Relaxed structures: ScInN2

In ScInN2, one Sc atom in 7 was replaced by Ti or Cd. All runs used one cell of 28 atoms, in which the atoms and the lattice relaxed.

Ti substituting for Sc in ScInN2 (R-3m), 1 in 7, spin-polarized, relaxed in PBEsol (VASP):
{"group": "R-3", "cell": {"a": 8.551, "c": 15.617}, "sites": [["In", "3b", 0, 0, 0.5], ["In", "18f", 0.0475, 0.8098, 0.1668], ["N", "6c", 0, 0, 0.2536], ["N", "18f", 0.0462, 0.8156, 0.9229], ["N", "18f", 0.0487, 0.8096, 0.413], ["Sc", "18f", 0.0494, 0.809, 0.6665], ["Ti", "3a", 0, 0, 0]]}

Cd substituting for Sc in ScInN2 (R-3m), 1 in 7, relaxed in PBEsol (VASP):
{"group": "R-3", "cell": {"a": 8.619, "c": 15.716}, "sites": [["Cd", "3a", 0, 0, 0], ["In", "3b", 0, 0, 0.5], ["In", "18f", 0.0509, 0.8134, 0.1658], ["N", "6c", 0, 0, 0.2548], ["N", "18f", 0.0454, 0.8089, 0.4113], ["N", "18f", 0.0494, 0.801, 0.9164], ["Sc", "18f", 0.0487, 0.8097, 0.667]]}
